Computed properties of Ag3AuTeSe (R3)

This crystal was built from Ag3AuSe2 (R32) by replacing 50% of the Se by Te in an ordered pattern.

We optimised the atoms and lattice with plane-wave HSE06 in our DFT code, keeping the symmetry. For comparison we relaxed it with r2SCAN (our DFT code) and the machine-learned potential PET-MAD-S 1.6.

Computing times, on virtual CPUs of a shared AMD EPYC server
Method | k-points | One run
HSE06 (our DFT code) | 5×5×5 | 2.1 min on 2 CPUs
r2SCAN (our DFT code) | 5×5×5 | 52 s on 1 CPU
revTPSS (VASP) | 5×5×5 | not given
M08-HX (VASP) | 3×3×3 | not given
PET-MAD-S 1.6 | n/a | under 1 s on 1 CPU
One run is the wall time to compute the 6-atom cell from scratch, at fixed geometry with those k-points, plus any analysis of its bands, orbitals and charges, which differs between methods.

Spin-orbit coupling is left out of the properties listed below, though the crystal holds Te.

The crystal is trigonal (R3). Its primitive cell in JSON:
{"lattice_angstrom": [[0.0, 4.3951, 2.9133], [-3.8063, -2.1976, 2.9133], [3.8063, -2.1976, 2.9133]], "species": ["Te", "Se", "Ag", "Ag", "Ag", "Au"], "fractional": [[0.1993, 0.1993, 0.1993], [0.7821, 0.7821, 0.7821], [0.6983, 0.3217, 0.9989], [0.9989, 0.6983, 0.3217], [0.3217, 0.9989, 0.6983], [0.4997, 0.4997, 0.4997]]}

Band gap (eV): HSE06 gives 0.99, r2SCAN gives 0.59
Formation energy (eV/atom): HSE06 gives −0.150, r2SCAN gives −0.099, PET-MAD-S 1.6 gives −0.085
Volume per atom (Å³): HSE06 gives 24.37, r2SCAN gives 24.02, PET-MAD-S 1.6 gives 24.18
Harmonic-mean electron mass (m_e): r2SCAN gives 0.248

In HSE06 the gap is indirect. M08-HX typically makes a semiconductor's gap 2.1 eV too wide. The hybrid M08-HX in the program VASP disagrees on the band gap, giving 3.67 eV. Local-orbital PBEsol in the program SIESTA disagrees on the band gap, giving 0.00 eV.

At 0 K, HSE06 finds no imaginary vibration at the zone centre, though PET-MAD-S 1.6 finds almost no stiffness against one strain.